Relaxed structures: CaFeOSe

One point defect at a time was put into CaFeOSe: Fe-on-Ca antisite; Se vacancy; Se interstitial. The perfect cell has 32 atoms. Its lattice was held, and the atoms relaxed.

CaFeOSe (P21), spin-polarized, relaxed in HSE06:
{"group": "P2_1", "cell": {"a": 3.894, "b": 5.94, "c": 6.917, "beta": 106.34}, "sites": [["Ca", "2a", 0.1679, 0.0015, 0.3351], ["Fe", "2a", 0.457, 0.8628, 0.9133], ["O", "2a", 0.4249, 0.5462, 0.851], ["Se", "2a", 0.155, 0.5052, 0.3109]]}

CaFeOSe (P21), spin-polarized, relaxed in PBEsol:
{"group": "P2_1", "cell": {"a": 3.865, "b": 5.819, "c": 6.674, "beta": 106.79}, "sites": [["Ca", "2a", 0.1657, 0.998, 0.3312], ["Fe", "2a", 0.4538, 0.8667, 0.9078], ["O", "2a", 0.4268, 0.5513, 0.8548], ["Se", "2a", 0.1527, 0.4998, 0.3061]]}

A neutral Se vacancy in CaFeOSe (P21), 32-atom cell, spin-polarized, relaxed in HSE06:
31
Lattice="5.841 6.6374 0 1.9465 -6.637 5.9397 1.9465 -6.637 -5.9397" pbc="T T T"
Fe 3.521 -5.969 -5.181
O 3.802 -5.678 -3.267
O 5.908 0.982 -3.285
Ca 5.771 -4.47 -2.987
Se 7.775 -2.151 -2.952
Se 3.863 -2.057 -2.965
Ca 1.94 -4.389 -2.888
Fe 3.857 -7.243 -2.166
Fe 5.848 -0.584 -2.193
O 3.874 -7.667 -0.266
O 7.842 -7.563 -0.257
O 5.819 -0.945 -0.288
O 1.889 -0.953 -0.241
Ca 5.912 -8.754 0.034
Se 1.96 -4.554 0.029
Se 5.886 -4.597 -0.029
Ca 3.861 -2.153 0.041
Ca 7.722 -2.206 0.01
Se 3.775 2.066 -0.029
Ca 5.823 4.395 0.022
Fe 8.144 -5.937 0.742
Fe 3.901 -6.084 0.816
Fe 5.798 0.632 0.79
O 3.884 -5.66 2.696
O 5.821 0.983 2.683
Ca 5.87 -4.462 2.939
Se 7.782 -2.082 2.945
Ca 1.939 -4.463 3.032
Se 3.894 -2.093 3.004
Fe 3.856 -7.192 3.829
Fe 5.858 -0.558 3.801

A neutral Se vacancy in CaFeOSe (P21), 32-atom cell, spin-polarized, relaxed in PBEsol:
31
Lattice="5.8005 6.3915 0 1.9299 -6.3884 5.8187 1.9299 -6.3884 -5.8187" pbc="T T T"
O 5.76 0.936 -3.152
O 3.879 -5.446 -3.15
Ca 1.911 -4.372 -2.919
Ca 5.78 -4.219 -2.857
Se 3.749 -2.023 -2.9
Se 7.771 -1.984 -2.862
Fe 5.729 -0.716 -2.272
Fe 3.873 -6.968 -2.073
O 7.793 -7.178 -0.409
O 5.673 -0.841 -0.383
O 1.928 -0.89 -0.293
O 3.869 -7.353 -0.24
Ca 5.903 -8.347 0.049
Se 1.889 -4.474 0.013
Se 5.88 -4.385 0.036
Ca 3.827 -2.134 0.028
Ca 7.606 -1.925 0.032
Se 3.788 2.051 0.043
Ca 5.795 4.358 0.036
Fe 3.91 -5.761 0.755
Fe 5.678 0.593 0.798
Fe 7.655 -5.945 0.919
Fe 2.035 0.482 0.903
O 3.871 -5.441 2.602
O 5.762 0.948 2.619
Ca 1.917 -4.327 2.908
Se 3.817 -2.006 2.945
Se 7.795 -1.981 2.898
Ca 5.79 -4.23 2.953
Fe 5.812 -0.667 3.54
Fe 3.856 -6.933 3.702

A neutral Se vacancy in CaFeOSe (P21), 32-atom cell, spin-polarized, relaxed in r2SCAN:
31
Lattice="5.8522 6.5471 0 1.9494 -6.546 5.8937 1.9494 -6.546 -5.8937" pbc="T T T"
Fe 3.479 -5.898 -5.146
O 3.784 -5.611 -3.264
O 5.945 0.965 -3.286
Ca 5.767 -4.42 -2.969
Ca 1.946 -4.303 -2.865
Se 7.783 -2.107 -2.927
Se 3.87 -1.984 -2.936
Fe 5.872 -0.557 -2.167
Fe 3.851 -7.136 -2.137
O 3.874 -7.582 -0.266
O 7.878 -7.459 -0.256
O 5.831 -0.934 -0.292
O 1.878 -0.947 -0.235
Ca 5.933 -8.622 0.033
Se 5.893 -4.574 -0.032
Se 1.968 -4.523 0.032
Ca 7.729 -2.195 0.01
Ca 3.867 -2.12 0.041
Se 3.77 2.004 -0.031
Ca 5.832 4.299 0.023
Fe 8.21 -5.858 0.726
Fe 3.904 -6.024 0.817
Fe 5.808 0.622 0.782
O 5.833 0.976 2.648
O 3.888 -5.58 2.667
Ca 5.889 -4.412 2.91
Se 7.793 -2.032 2.927
Ca 1.945 -4.394 3.024
Se 3.91 -2.022 2.984
Fe 3.845 -7.064 3.825
Fe 5.887 -0.513 3.793
